Relaxed structures: Ta2C

In Ta2C, one Ta atom in 18 was replaced by Cr, Co or Ir. All runs used one cell of 27 atoms, in which the atoms and the lattice relaxed.

Cr substituting for Ta in Ta2C (P-3m1), 1 in 18, relaxed in r2SCAN:
{"group": "R3m", "cell": {"a": 9.287, "c": 14.757}, "sites": [["C", "9b", 0.1096, 0.2191, 0.89], ["C", "9b", 0.1098, 0.5549, 0.2227], ["C", "9b", 0.1106, 0.5553, 0.8893], ["Cr", "3a", 0, 0, 0.9641], ["Ta", "3a", 0, 0, 0.3072], ["Ta", "3a", 0, 0, 0.64], ["Ta", "9b", 0.2212, 0.1106, 0.8048], ["Ta", "9b", 0.2215, 0.1108, 0.1366], ["Ta", "9b", 0.2221, 0.1111, 0.4716], ["Ta", "18c", 0.0008, 0.3313, 0.974]]}

Cr substituting for Ta in Ta2C (P-3m1), 1 in 18, relaxed in PBEsol:
{"group": "R3m", "cell": {"a": 9.24, "c": 14.694}, "sites": [["C", "9b", 0.1094, 0.2187, 0.8901], ["C", "9b", 0.1098, 0.5549, 0.2227], ["C", "9b", 0.1105, 0.5553, 0.8893], ["Cr", "3a", 0, 0, 0.9633], ["Ta", "3a", 0, 0, 0.3072], ["Ta", "3a", 0, 0, 0.6399], ["Ta", "9b", 0.2213, 0.1107, 0.8048], ["Ta", "9b", 0.2216, 0.1108, 0.1369], ["Ta", "9b", 0.222, 0.111, 0.4717], ["Ta", "18c", 0.0007, 0.3313, 0.9739]]}

Co substituting for Ta in Ta2C (P-3m1), 1 in 18, relaxed in r2SCAN:
{"group": "R3m", "cell": {"a": 9.283, "c": 14.757}, "sites": [["C", "9b", 0.1093, 0.5547, 0.2228], ["C", "9b", 0.1106, 0.5553, 0.5555], ["C", "9b", 0.1108, 0.5554, 0.8903], ["Co", "3a", 0, 0, 0.9623], ["Ta", "3a", 0, 0, 0.3084], ["Ta", "3a", 0, 0, 0.6388], ["Ta", "9b", 0.2179, 0.109, 0.1365], ["Ta", "9b", 0.22, 0.11, 0.8054], ["Ta", "9b", 0.2218, 0.4437, 0.1384], ["Ta", "18c", 0.0009, 0.3297, 0.974]]}

Co substituting for Ta in Ta2C (P-3m1), 1 in 18, relaxed in PBEsol:
{"group": "R3m", "cell": {"a": 9.237, "c": 14.681}, "sites": [["C", "9b", 0.1093, 0.5547, 0.2227], ["C", "9b", 0.1107, 0.5553, 0.8904], ["C", "9b", 0.111, 0.5555, 0.5556], ["Co", "3a", 0, 0, 0.9605], ["Ta", "3a", 0, 0, 0.3084], ["Ta", "3a", 0, 0, 0.6387], ["Ta", "9b", 0.2184, 0.1092, 0.1368], ["Ta", "9b", 0.2203, 0.1101, 0.8054], ["Ta", "9b", 0.222, 0.4439, 0.1386], ["Ta", "18c", 0.0008, 0.3297, 0.9739]]}

Ir substituting for Ta in Ta2C (P-3m1), 1 in 18, relaxed in r2SCAN:
{"group": "R3m", "cell": {"a": 9.312, "c": 14.735}, "sites": [["C", "9b", 0.1067, 0.5534, 0.554], ["C", "9b", 0.109, 0.5545, 0.2227], ["C", "9b", 0.111, 0.222, 0.2228], ["Ir", "3a", 0, 0, 0.9745], ["Ta", "3a", 0, 0, 0.3077], ["Ta", "3a", 0, 0, 0.6386], ["Ta", "9b", 0.2179, 0.1089, 0.1363], ["Ta", "9b", 0.2205, 0.1103, 0.8049], ["Ta", "9b", 0.2222, 0.1111, 0.4717], ["Ta", "18c", 0.001, 0.3307, 0.9736]]}

Ir substituting for Ta in Ta2C (P-3m1), 1 in 18, relaxed in PBEsol:
{"group": "R3m", "cell": {"a": 9.266, "c": 14.663}, "sites": [["C", "9b", 0.1072, 0.5536, 0.5544], ["C", "9b", 0.1091, 0.5546, 0.2226], ["C", "9b", 0.111, 0.2221, 0.2229], ["Ir", "3a", 0, 0, 0.9731], ["Ta", "3a", 0, 0, 0.3077], ["Ta", "3a", 0, 0, 0.6385], ["Ta", "9b", 0.218, 0.109, 0.1365], ["Ta", "9b", 0.2207, 0.1103, 0.805], ["Ta", "9b", 0.222, 0.111, 0.4719], ["Ta", "18c", 0.0008, 0.3308, 0.9735]]}
